Cu4Ni (I4/mmm)

This crystal was modelled from Pd4Ni (I4/mmm) by replacing Pd by Cu.

The geometry is from r2SCAN (our DFT code, 500 eV cutoff) under symmetry constraints. Single-point runs followed with the hybrid HSE06 (our DFT code) and the hybrid HISS (our DFT code). Values from the machine-learned potential PET-OMat-S follow a separate relaxation.

Computing times, on virtual CPUs of a shared Intel Xeon server
Method | k-points | One run
r2SCAN (our DFT code) | 13×13×13 | 3.5 min on 1 CPU
r2SCAN (VASP) | 13×13×13 | not given
r2SCAN (our DFT code, second run) | 13×13×13 | 2.6 min on 1 CPU
HSE06 (our DFT code) | 11×11×11 | 3.9 min on 8 CPUs
HISS (our DFT code) | 11×11×11 | 5.2 min on 8 CPUs
PET-OMat-S | n/a | 1 s on 1 CPU
One run is the wall time to compute the 5-atom cell from scratch, at fixed geometry with those k-points, plus any analysis of its bands, orbitals and charges, which differs between methods.

The properties listed below are for a state with no moment on Ni. HSE06 tends to make a metal's bands too wide and its moments too large, so a GGA is often nearer to measurement. HISS tends to make a metal's bands too wide and its moments too large, so a GGA is often nearer to measurement. HISS is a doubly range-separated hybrid on PBE, with exact exchange only at middle range. The density of states is a broadened average over interpolated bands, and can be 20% or more from the value at the Fermi level itself.

The crystal is tetragonal (I4/mmm). Its primitive cell in POSCAR format:
Cu4Ni
1.0
0 -2.5129 0
-2.5129 0 0
1.2565 -1.2565 -8.8632
Ni Cu
1 4
Direct
0 0 0
0.1992 0.8008 0.6017
0.8008 0.1992 0.3983
0.4025 0.5975 0.1951
0.5975 0.4025 0.8049

Property | Method and value
Formation energy (eV/atom) | r2SCAN gives 0.023, PET-OMat-S gives 0.007
Volume per atom (Å³) | r2SCAN gives 11.19, PET-OMat-S gives 11.53
Bulk modulus (GPa) | PET-OMat-S gives 155
Density of states at E_F (states/eV per atom) | r2SCAN gives 0.49, HSE06 gives 0.31, HISS gives 0.29

It has no band gap in r2SCAN, and the states at the Fermi level are mainly Ni d and Cu d. It has none in HSE06 or HISS either.

At 0 K, PET-OMat-S finds no imaginary vibration in a supercell of 80 atoms. In r2SCAN it is unstable against its elements.